Relaxed structures: ZrPtS3Se

In ZrPtS3Se, every Zr atom was replaced by Ti or Ge. Each began in the structure of ZrPtS3Se, and the atoms and the lattice relaxed within its symmetry.

ZrPtS3Se (Pm), relaxed in SCAN+rVV10 (VASP):
{"group": "Pm", "cell": {"a": 5.947, "b": 3.631, "c": 5.995, "beta": 93.5}, "sites": [["Pt", "1b", 0.9943, 0.5, 0.478], ["S", "1a", 0.7416, 0, 0.3466], ["S", "1b", 0.2598, 0.5, 0.1828], ["S", "1b", 0.7778, 0.5, 0.8019], ["Se", "1a", 0.232, 0, 0.6496], ["Zr", "1a", 0.9946, 0, 0.0411]]}

ZrPtS3Se (Pm), relaxed in vdW-DF-cx (SIESTA):
{"group": "Pm", "cell": {"a": 5.786, "b": 3.637, "c": 5.947, "beta": 94.15}, "sites": [["Pt", "1b", 0.9921, 0.5, 0.4747], ["S", "1a", 0.7259, 0, 0.3411], ["S", "1b", 0.2727, 0.5, 0.18], ["S", "1b", 0.7662, 0.5, 0.8037], ["Se", "1a", 0.2477, 0, 0.6575], ["Zr", "1a", 0.9954, 0, 0.0429]]}

TiPtS3Se (Pm), relaxed in rev-vdW-DF2 (VASP):
{"group": "Pm", "cell": {"a": 5.731, "b": 3.512, "c": 5.839, "beta": 92.6}, "sites": [["Pt", "1b", 0.9932, 0.5, 0.4737], ["S", "1a", 0.7265, 0, 0.3275], ["S", "1b", 0.2635, 0.5, 0.1628], ["S", "1b", 0.7793, 0.5, 0.8194], ["Se", "1a", 0.2403, 0, 0.6678], ["Ti", "1a", 0.9972, 0, 0.0488]]}

TiPtS3Se (Pm), relaxed in SCAN+rVV10 (VASP):
{"group": "Pm", "cell": {"a": 5.83, "b": 3.503, "c": 5.873, "beta": 92.67}, "sites": [["Pt", "1b", 0.476, 0.5, 0.9935], ["S", "1a", 0.3296, 0, 0.7384], ["S", "1b", 0.1676, 0.5, 0.2536], ["S", "1b", 0.817, 0.5, 0.7873], ["Se", "1a", 0.6633, 0, 0.2298], ["Ti", "1a", 0.0465, 0, 0.9975]]}

GePtS3Se (Pm), relaxed in rev-vdW-DF2 (VASP):
{"group": "Pm", "cell": {"a": 5.496, "b": 3.559, "c": 6.124, "beta": 90.98}, "sites": [["Ge", "1a", 0.9951, 0, 0.9949], ["Pt", "1b", 0.9954, 0.5, 0.5028], ["S", "1a", 0.7608, 0, 0.6618], ["S", "1b", 0.2391, 0.5, 0.8286], ["S", "1b", 0.7551, 0.5, 0.1711], ["Se", "1a", 0.2544, 0, 0.3408]]}

GePtS3Se (Pm), relaxed in SCAN+rVV10 (VASP):
{"group": "Pm", "cell": {"a": 5.666, "b": 3.523, "c": 6.059, "beta": 91.08}, "sites": [["Ge", "1a", 0.9963, 0, 0.9947], ["Pt", "1b", 0.9957, 0.5, 0.5025], ["S", "1a", 0.7715, 0, 0.6612], ["S", "1b", 0.2303, 0.5, 0.8279], ["S", "1b", 0.7642, 0.5, 0.1714], ["Se", "1a", 0.242, 0, 0.3423]]}

GePtS3Se (Pm), relaxed in vdW-DF-cx (SIESTA):
{"group": "Pm", "cell": {"a": 5.449, "b": 3.562, "c": 6.136, "beta": 90.88}, "sites": [["Ge", "1a", 0.996, 0, 0.9956], ["Pt", "1b", 0.9933, 0.5, 0.5039], ["S", "1a", 0.7555, 0, 0.6607], ["S", "1b", 0.2437, 0.5, 0.8262], ["S", "1b", 0.7506, 0.5, 0.1725], ["Se", "1a", 0.261, 0, 0.341]]}

GePtS3Se (Pm), held on the lattice of ZrPtS3Se, relaxed in r2SCAN+rVV10 (VASP):
{"group": "Pm", "cell": {"a": 5.914, "b": 3.645, "c": 6.008, "beta": 93.73}, "sites": [["Ge", "1a", 0.9949, 0, 0.0046], ["Pt", "1b", 0.9964, 0.5, 0.4972], ["S", "1a", 0.7821, 0, 0.3246], ["S", "1b", 0.2212, 0.5, 0.1847], ["S", "1b", 0.7736, 0.5, 0.8149], ["Se", "1a", 0.2318, 0, 0.674]]}

GePtS3Se (Pm), held on the lattice of ZrPtS3Se, relaxed in rev-vdW-DF2 (VASP):
{"group": "Pm", "cell": {"a": 5.841, "b": 3.648, "c": 5.976, "beta": 94.01}, "sites": [["Ge", "1a", 0.9948, 0, 0.0045], ["Pt", "1b", 0.9959, 0.5, 0.4971], ["S", "1a", 0.7757, 0, 0.3249], ["S", "1b", 0.2274, 0.5, 0.186], ["S", "1b", 0.767, 0.5, 0.8137], ["Se", "1a", 0.2392, 0, 0.6737]]}

GePtS3Se (Pm), held on the lattice of ZrPtS3Se, relaxed in SCAN+rVV10 (VASP):
{"group": "Pm", "cell": {"a": 5.948, "b": 3.631, "c": 5.994, "beta": 93.52}, "sites": [["Ge", "1a", 0.9942, 0, 0.0049], ["Pt", "1b", 0.9972, 0.5, 0.4975], ["S", "1a", 0.7852, 0, 0.3275], ["S", "1b", 0.2195, 0.5, 0.1857], ["S", "1b", 0.7755, 0.5, 0.8129], ["Se", "1a", 0.2284, 0, 0.6714]]}
